Relaxed structures: Rb2PtTe2

Films of Rb2PtTe2 with (100) faces were cut to different thicknesses. Each has the bulk's composition, and bare surfaces. The in-plane lattice was held at the bulk's, and all atoms relaxed.

Rb2PtTe2 (Immm), relaxed in r2SCAN:
{"group": "Immm", "cell": {"a": 4.018, "b": 8.178, "c": 10.767}, "sites": [["Pt", "2b", 0, 0.5, 0.5], ["Rb", "4i", 0, 0, 0.2975], ["Te", "4g", 0, 0.2133, 0]]}

Rb2PtTe2 (Immm), relaxed in r2SCAN+SOC:
{"group": "Immm", "cell": {"a": 4.016, "b": 8.184, "c": 10.768}, "sites": [["Pt", "2b", 0, 0.5, 0.5], ["Rb", "4i", 0, 0, 0.2974], ["Te", "4g", 0, 0.2132, 0]]}

The (100) surface of Rb2PtTe2 (Immm), 4.0 Å film, relaxed in r2SCAN:
10
Lattice="10.7707 0 0 0 8.1761 0 0 0 15.004" pbc="T T F"
Rb 2.49 4.089 6.225
Rb 8.28 4.089 6.225
Te 5.385 1.899 6.846
Te 5.385 6.273 6.855
Pt 0 0.009 6.966
Pt 5.385 4.084 8.038
Te 0 5.995 8.149
Te 0 2.193 8.158
Rb 2.895 0.003 8.779
Rb 7.876 0.003 8.779

The (100) surface of Rb2PtTe2 (Immm), 4.0 Å film, relaxed in PBEsol:
10
Lattice="10.6777 0 0 0 7.9878 0 0 0 15.004" pbc="T T F"
Rb 2.65 3.994 6.085
Rb 8.028 3.994 6.085
Pt 0 0.011 7.034
Te 5.339 1.647 7.086
Te 5.339 6.331 7.095
Te 0 2.351 7.918
Te 0 5.655 7.909
Pt 5.339 3.987 7.97
Rb 2.689 0.004 8.919
Rb 7.989 0.004 8.919

The (100) surface of Rb2PtTe2 (Immm), 4.0 Å film, relaxed in r2SCAN+SOC:
10
Lattice="10.769 0 0 0 8.1831 0 0 0 15.004" pbc="T T F"
Rb 2.614 4.093 6.104
Rb 8.155 4.093 6.104
Pt 0 0.006 6.991
Te 5.385 1.78 7.062
Te 5.385 6.402 7.068
Te 0 2.316 7.942
Te 0 5.878 7.936
Pt 5.385 4.089 8.013
Rb 2.77 0.003 8.9
Rb 7.999 0.003 8.9

The (100) surface of Rb2PtTe2 (Immm), 6.0 Å film, relaxed in r2SCAN:
15
Lattice="10.7707 0 0 0 8.1761 0 0 0 17.0051" pbc="T T F"
Rb 2.332 4.083 6.284
Rb 8.439 4.083 6.284
Te 5.385 2.399 6.489
Te 5.385 5.78 6.488
Pt 0 0.015 6.95
Rb 3.267 0.003 8.503
Rb 7.503 0.003 8.503
Te 0 2.004 8.517
Pt 5.385 4.091 8.503
Te 0 6.178 8.489
Pt 0 8.167 10.056
Te 5.385 2.402 10.517
Te 5.385 5.783 10.516
Rb 2.332 4.099 10.722
Rb 8.439 4.099 10.722

The (100) surface of Rb2PtTe2 (Immm), 6.0 Å film, relaxed in PBEsol:
15
Lattice="10.6777 0 0 0 7.9878 0 0 0 17.0051" pbc="T T F"
Rb 2.281 3.989 6.312
Rb 8.397 3.989 6.312
Te 5.339 2.367 6.473
Te 5.339 5.622 6.47
Pt 0 0.013 6.966
Rb 3.203 0.003 8.503
Rb 7.474 0.003 8.503
Te 0 2.013 8.514
Pt 5.339 3.997 8.503
Te 0 5.98 8.491
Pt 0 7.981 10.039
Te 5.339 2.372 10.535
Te 5.339 5.626 10.533
Rb 2.281 4.005 10.693
Rb 8.397 4.005 10.693

The (100) surface of Rb2PtTe2 (Immm), 6.0 Å film, relaxed in r2SCAN+SOC:
15
Lattice="10.769 0 0 0 8.1831 0 0 0 17.0051" pbc="T T F"
Rb 2.343 4.085 6.279
Rb 8.426 4.085 6.279
Te 5.385 2.37 6.518
Te 5.385 5.811 6.514
Pt 0 0.016 6.993
Rb 3.251 0.003 8.503
Rb 7.518 0.003 8.503
Te 0 2.048 8.518
Pt 5.385 4.094 8.503
Te 0 6.141 8.487
Pt 0 8.173 10.013
Te 5.385 2.378 10.491
Te 5.385 5.818 10.488
Rb 2.343 4.104 10.726
Rb 8.426 4.104 10.726

The (100) surface of Rb2PtTe2 (Immm), 8.0 Å film, relaxed in r2SCAN:
20
Lattice="10.7707 0 0 0 8.1761 0 0 0 19.0063" pbc="T T F"
Rb 2.312 4.091 6.307
Rb 8.459 4.091 6.307
Pt 0 0.003 6.69
Te 5.385 2.384 6.754
Te 5.385 5.799 6.753
Rb 3.129 0.003 8.366
Rb 7.642 0.003 8.366
Te 0 1.905 8.377
Te 0 6.277 8.377
Pt 5.385 4.092 8.772
Pt 0 0.003 10.234
Te 5.385 2.19 10.629
Rb 2.257 4.092 10.64
Rb 8.514 4.092 10.64
Te 5.385 5.994 10.629
Te 0 1.711 12.253
Pt 5.385 4.092 12.316
Te 0 6.472 12.254
Rb 3.074 0.004 12.699
Rb 7.697 0.004 12.699

The (100) surface of Rb2PtTe2 (Immm), 8.0 Å film, relaxed in PBEsol:
20
Lattice="10.6777 0 0 0 7.9878 0 0 0 19.0063" pbc="T T F"
Rb 2.238 3.998 6.371
Rb 8.44 3.998 6.371
Te 5.339 2.381 6.696
Te 5.339 5.614 6.698
Pt 0 0.002 6.781
Rb 3.081 0.004 8.305
Rb 7.597 0.004 8.305
Te 0 1.922 8.444
Te 0 6.073 8.446
Pt 5.339 3.997 8.761
Pt 0 0.004 10.246
Te 5.339 2.079 10.562
Te 5.339 5.916 10.56
Rb 2.258 3.997 10.701
Rb 8.42 3.997 10.701
Pt 5.339 3.999 12.225
Te 0 1.62 12.31
Te 0 6.375 12.309
Rb 3.101 0.003 12.635
Rb 7.577 0.003 12.635

The (100) surface of Rb2PtTe2 (Immm), 8.0 Å film, relaxed in r2SCAN+SOC:
20
Lattice="10.769 0 0 0 8.1831 0 0 0 19.0063" pbc="T T F"
Rb 2.312 4.094 6.313
Rb 8.457 4.094 6.313
Pt 0 0.003 6.722
Te 5.385 2.379 6.76
Te 5.385 5.811 6.758
Rb 3.123 0.003 8.363
Rb 7.646 0.003 8.363
Te 0 1.923 8.391
Te 0 6.266 8.391
Pt 5.385 4.095 8.773
Pt 0 0.004 10.233
Te 5.385 2.176 10.616
Rb 2.261 4.096 10.643
Rb 8.508 4.096 10.643
Te 5.385 6.016 10.615
Te 0 1.719 12.247
Te 0 6.471 12.248
Pt 5.385 4.096 12.285
Rb 3.073 0.005 12.693
Rb 7.696 0.005 12.693

The (100) surface of Rb2PtTe2 (Immm), 10.0 Å film, relaxed in r2SCAN:
25
Lattice="10.7707 0 0 0 8.1761 0 0 0 21.0074" pbc="T T F"
Te 5.385 2.576 6.389
Rb 2.161 4.092 6.37
Rb 8.61 4.092 6.37
Te 5.385 5.609 6.389
Pt 0 0.004 6.969
Rb 3.208 0.004 8.314
Rb 7.563 0.004 8.314
Pt 5.385 4.092 8.544
Te 0 1.94 8.588
Te 0 6.245 8.588
Pt 0 0.004 10.504
Te 5.385 2.297 10.504
Rb 2.32 4.092 10.504
Rb 8.451 4.092 10.504
Te 5.385 5.887 10.504
Te 0 1.94 12.419
Te 0 6.245 12.419
Pt 5.385 4.092 12.463
Rb 3.208 0.004 12.694
Rb 7.563 0.004 12.694
Pt 0 0.004 14.039
Te 5.385 2.576 14.618
Rb 2.161 4.092 14.637
Rb 8.61 4.092 14.637
Te 5.385 5.609 14.618

The (100) surface of Rb2PtTe2 (Immm), 10.0 Å film, relaxed in PBEsol:
25
Lattice="10.6777 0 0 0 7.9878 0 0 0 21.0074" pbc="T T F"
Te 5.339 2.493 6.409
Rb 2.16 3.998 6.402
Rb 8.517 3.998 6.402
Te 5.339 5.503 6.409
Pt 0 0.004 6.994
Rb 3.173 0.004 8.327
Rb 7.505 0.004 8.327
Te 0 1.926 8.617
Pt 5.339 3.998 8.552
Te 0 6.07 8.617
Pt 0 0.004 10.504
Te 5.339 2.221 10.504
Rb 2.328 3.998 10.504
Rb 8.35 3.998 10.504
Te 5.339 5.776 10.504
Te 0 1.926 12.39
Te 0 6.07 12.39
Pt 5.339 3.998 12.455
Rb 3.173 0.004 12.68
Rb 7.505 0.004 12.68
Pt 0 0.004 14.013
Te 5.339 2.493 14.598
Rb 2.16 3.998 14.606
Rb 8.517 3.998 14.606
Te 5.339 5.503 14.598

The (100) surface of Rb2PtTe2 (Immm), 10.0 Å film, relaxed in r2SCAN+SOC:
25
Lattice="10.769 0 0 0 8.1831 0 0 0 21.0074" pbc="T T F"
Rb 2.157 4.096 6.327
Rb 8.612 4.096 6.327
Te 5.385 2.576 6.399
Te 5.385 5.616 6.399
Pt 0 0.004 7.029
Rb 3.192 0.004 8.324
Rb 7.577 0.004 8.324
Pt 5.385 4.096 8.55
Te 0 1.982 8.562
Te 0 6.21 8.562
Pt 0 0.004 10.504
Te 5.385 2.305 10.504
Rb 2.295 4.096 10.504
Rb 8.474 4.096 10.504
Te 5.385 5.887 10.504
Te 0 1.982 12.446
Te 0 6.21 12.446
Pt 5.385 4.096 12.458
Rb 3.192 0.004 12.683
Rb 7.577 0.004 12.683
Pt 0 0.004 13.979
Te 5.385 2.576 14.608
Te 5.385 5.616 14.608
Rb 2.157 4.096 14.68
Rb 8.612 4.096 14.68
